Relaxed structures: Ru11Rh

Biaxial strain was applied to Ru11Rh in the (010) plane. Positive strain is tensile. Indices refer to the conventional cell of the ordered crystal (Amm2). On the hexagonal axes of the simpler crystal in which Ru and Rh aren't told apart, (010) is of the type {11-20}. The atoms and the rest of the lattice relaxed, so that the only stress is the imposed one.

Ru11Rh (Amm2), relaxed in r2SCAN+D3(BJ):
{"group": "Amm2", "cell": {"a": 8.503, "b": 2.692, "c": 14.011}, "sites": [["Rh", "2a", 0, 0, 0.4441], ["Ru", "2a", 0, 0, 0.1128], ["Ru", "2a", 0, 0, 0.7766], ["Ru", "2b", 0.5, 0, 0.1116], ["Ru", "2b", 0.5, 0, 0.4442], ["Ru", "2b", 0.5, 0, 0.7776], ["Ru", "4c", 0.2506, 0, 0.2221], ["Ru", "4c", 0.2514, 0, 0.5559], ["Ru", "4c", 0.2528, 0, 0.8886]]}

Ru11Rh (Amm2), -2.4% biaxial strain in the (010) plane, relaxed in r2SCAN:
{"group": "Amm2", "cell": {"a": 8.328, "b": 2.75, "c": 13.722}, "sites": [["Rh", "2a", 0, 0, 0.4435], ["Ru", "2a", 0, 0, 0.112], ["Ru", "2a", 0, 0, 0.7762], ["Ru", "2b", 0.5, 0, 0.1111], ["Ru", "2b", 0.5, 0, 0.4436], ["Ru", "2b", 0.5, 0, 0.777], ["Ru", "4c", 0.2504, 0, 0.2227], ["Ru", "4c", 0.2512, 0, 0.5565], ["Ru", "4c", 0.2523, 0, 0.8892]]}

Ru11Rh (Amm2), -2.4% biaxial strain in the (010) plane, relaxed in PBEsol:
{"group": "Amm2", "cell": {"a": 8.295, "b": 2.737, "c": 13.661}, "sites": [["Rh", "2a", 0, 0, 0.4435], ["Ru", "2a", 0, 0, 0.1118], ["Ru", "2a", 0, 0, 0.7762], ["Ru", "2b", 0.5, 0, 0.111], ["Ru", "2b", 0.5, 0, 0.4436], ["Ru", "2b", 0.5, 0, 0.777], ["Ru", "4c", 0.2504, 0, 0.2227], ["Ru", "4c", 0.251, 0, 0.5565], ["Ru", "4c", 0.252, 0, 0.8893]]}

Ru11Rh (Amm2), -2.4% biaxial strain in the (010) plane, relaxed in r2SCAN+D3(BJ):
{"group": "Amm2", "cell": {"a": 8.297, "b": 2.739, "c": 13.677}, "sites": [["Rh", "2a", 0, 0, 0.4435], ["Ru", "2a", 0, 0, 0.1119], ["Ru", "2a", 0, 0, 0.7762], ["Ru", "2b", 0.5, 0, 0.111], ["Ru", "2b", 0.5, 0, 0.4436], ["Ru", "2b", 0.5, 0, 0.777], ["Ru", "4c", 0.2504, 0, 0.2227], ["Ru", "4c", 0.2511, 0, 0.5565], ["Ru", "4c", 0.2521, 0, 0.8892]]}

Ru11Rh (Amm2), -1.2% biaxial strain in the (010) plane, relaxed in r2SCAN:
{"group": "Amm2", "cell": {"a": 8.43, "b": 2.724, "c": 13.891}, "sites": [["Rh", "2a", 0, 0, 0.4438], ["Ru", "2a", 0, 0, 0.1125], ["Ru", "2a", 0, 0, 0.7764], ["Ru", "2b", 0.5, 0, 0.1114], ["Ru", "2b", 0.5, 0, 0.4439], ["Ru", "2b", 0.5, 0, 0.7773], ["Ru", "4c", 0.2505, 0, 0.2223], ["Ru", "4c", 0.2513, 0, 0.5562], ["Ru", "4c", 0.2526, 0, 0.8888]]}

Ru11Rh (Amm2), -1.2% biaxial strain in the (010) plane, relaxed in PBEsol:
{"group": "Amm2", "cell": {"a": 8.397, "b": 2.711, "c": 13.828}, "sites": [["Rh", "2a", 0, 0, 0.4439], ["Ru", "2a", 0, 0, 0.1123], ["Ru", "2a", 0, 0, 0.7765], ["Ru", "2b", 0.5, 0, 0.1113], ["Ru", "2b", 0.5, 0, 0.4439], ["Ru", "2b", 0.5, 0, 0.7773], ["Ru", "4c", 0.2504, 0, 0.2224], ["Ru", "4c", 0.2511, 0, 0.5561], ["Ru", "4c", 0.2523, 0, 0.8889]]}

Ru11Rh (Amm2), -1.2% biaxial strain in the (010) plane, relaxed in r2SCAN+D3(BJ):
{"group": "Amm2", "cell": {"a": 8.399, "b": 2.714, "c": 13.846}, "sites": [["Rh", "2a", 0, 0, 0.4438], ["Ru", "2a", 0, 0, 0.1124], ["Ru", "2a", 0, 0, 0.7764], ["Ru", "2b", 0.5, 0, 0.1114], ["Ru", "2b", 0.5, 0, 0.4439], ["Ru", "2b", 0.5, 0, 0.7773], ["Ru", "4c", 0.2505, 0, 0.2223], ["Ru", "4c", 0.2512, 0, 0.5561], ["Ru", "4c", 0.2524, 0, 0.8889]]}

Ru11Rh (Amm2), +1.2% biaxial strain in the (010) plane, relaxed in r2SCAN:
{"group": "Amm2", "cell": {"a": 8.635, "b": 2.683, "c": 14.228}, "sites": [["Rh", "2a", 0, 0, 0.4443], ["Ru", "2a", 0, 0, 0.1133], ["Ru", "2a", 0, 0, 0.7766], ["Ru", "2b", 0.5, 0, 0.1119], ["Ru", "2b", 0.5, 0, 0.4444], ["Ru", "2b", 0.5, 0, 0.7777], ["Ru", "4c", 0.2507, 0, 0.2218], ["Ru", "4c", 0.2517, 0, 0.5558], ["Ru", "4c", 0.2534, 0, 0.8883]]}

Ru11Rh (Amm2), +1.2% biaxial strain in the (010) plane, relaxed in PBEsol:
{"group": "Amm2", "cell": {"a": 8.601, "b": 2.671, "c": 14.164}, "sites": [["Rh", "2a", 0, 0, 0.4443], ["Ru", "2a", 0, 0, 0.1131], ["Ru", "2a", 0, 0, 0.7767], ["Ru", "2b", 0.5, 0, 0.1119], ["Ru", "2b", 0.5, 0, 0.4445], ["Ru", "2b", 0.5, 0, 0.7778], ["Ru", "4c", 0.2506, 0, 0.2218], ["Ru", "4c", 0.2515, 0, 0.5557], ["Ru", "4c", 0.253, 0, 0.8883]]}

Ru11Rh (Amm2), +1.2% biaxial strain in the (010) plane, relaxed in r2SCAN+D3(BJ):
{"group": "Amm2", "cell": {"a": 8.603, "b": 2.673, "c": 14.182}, "sites": [["Rh", "2a", 0, 0, 0.4443], ["Ru", "2a", 0, 0, 0.1132], ["Ru", "2a", 0, 0, 0.7766], ["Ru", "2b", 0.5, 0, 0.1119], ["Ru", "2b", 0.5, 0, 0.4445], ["Ru", "2b", 0.5, 0, 0.7778], ["Ru", "4c", 0.2507, 0, 0.2218], ["Ru", "4c", 0.2516, 0, 0.5557], ["Ru", "4c", 0.2532, 0, 0.8883]]}

Ru11Rh (Amm2), +2.4% biaxial strain in the (010) plane, relaxed in r2SCAN:
{"group": "Amm2", "cell": {"a": 8.737, "b": 2.666, "c": 14.397}, "sites": [["Rh", "2a", 0, 0, 0.4444], ["Ru", "2a", 0, 0, 0.1136], ["Ru", "2a", 0, 0, 0.7765], ["Ru", "2b", 0.5, 0, 0.1121], ["Ru", "2b", 0.5, 0, 0.4446], ["Ru", "2b", 0.5, 0, 0.7779], ["Ru", "4c", 0.2508, 0, 0.2216], ["Ru", "4c", 0.252, 0, 0.5557], ["Ru", "4c", 0.2539, 0, 0.8881]]}

Ru11Rh (Amm2), +2.4% biaxial strain in the (010) plane, relaxed in PBEsol:
{"group": "Amm2", "cell": {"a": 8.703, "b": 2.653, "c": 14.332}, "sites": [["Rh", "2a", 0, 0, 0.4445], ["Ru", "2a", 0, 0, 0.1135], ["Ru", "2a", 0, 0, 0.7767], ["Ru", "2b", 0.5, 0, 0.1121], ["Ru", "2b", 0.5, 0, 0.4447], ["Ru", "2b", 0.5, 0, 0.778], ["Ru", "4c", 0.2507, 0, 0.2216], ["Ru", "4c", 0.2518, 0, 0.5556], ["Ru", "4c", 0.2535, 0, 0.8881]]}

Ru11Rh (Amm2), +2.4% biaxial strain in the (010) plane, relaxed in r2SCAN+D3(BJ):
{"group": "Amm2", "cell": {"a": 8.705, "b": 2.656, "c": 14.35}, "sites": [["Rh", "2a", 0, 0, 0.4444], ["Ru", "2a", 0, 0, 0.1135], ["Ru", "2a", 0, 0, 0.7766], ["Ru", "2b", 0.5, 0, 0.1121], ["Ru", "2b", 0.5, 0, 0.4446], ["Ru", "2b", 0.5, 0, 0.778], ["Ru", "4c", 0.2507, 0, 0.2216], ["Ru", "4c", 0.2519, 0, 0.5556], ["Ru", "4c", 0.2537, 0, 0.8881]]}

Ru11Rh (Amm2), +2.4% biaxial strain in the (010) plane, other dimensions held, relaxed in r2SCAN:
{"group": "Amm2", "cell": {"a": 8.737, "b": 2.702, "c": 14.397}, "sites": [["Rh", "2a", 0, 0, 0.4442], ["Ru", "2a", 0, 0, 0.1136], ["Ru", "2a", 0, 0, 0.7763], ["Ru", "2b", 0.5, 0, 0.112], ["Ru", "2b", 0.5, 0, 0.4444], ["Ru", "2b", 0.5, 0, 0.7777], ["Ru", "4c", 0.2508, 0, 0.2218], ["Ru", "4c", 0.252, 0, 0.5559], ["Ru", "4c", 0.2539, 0, 0.8882]]}

Ru11Rh (Amm2), +2.4% biaxial strain in the (010) plane, other dimensions held, relaxed in PBEsol:
{"group": "Amm2", "cell": {"a": 8.703, "b": 2.69, "c": 14.332}, "sites": [["Rh", "2a", 0, 0, 0.4443], ["Ru", "2a", 0, 0, 0.1134], ["Ru", "2a", 0, 0, 0.7765], ["Ru", "2b", 0.5, 0, 0.112], ["Ru", "2b", 0.5, 0, 0.4445], ["Ru", "2b", 0.5, 0, 0.7778], ["Ru", "4c", 0.2507, 0, 0.2218], ["Ru", "4c", 0.2518, 0, 0.5558], ["Ru", "4c", 0.2535, 0, 0.8883]]}

Ru11Rh (Amm2), +2.4% biaxial strain in the (010) plane, other dimensions held, relaxed in r2SCAN+D3(BJ):
{"group": "Amm2", "cell": {"a": 8.705, "b": 2.693, "c": 14.35}, "sites": [["Rh", "2a", 0, 0, 0.4442], ["Ru", "2a", 0, 0, 0.1135], ["Ru", "2a", 0, 0, 0.7764], ["Ru", "2b", 0.5, 0, 0.112], ["Ru", "2b", 0.5, 0, 0.4445], ["Ru", "2b", 0.5, 0, 0.7778], ["Ru", "4c", 0.2508, 0, 0.2218], ["Ru", "4c", 0.2519, 0, 0.5558], ["Ru", "4c", 0.2537, 0, 0.8882]]}
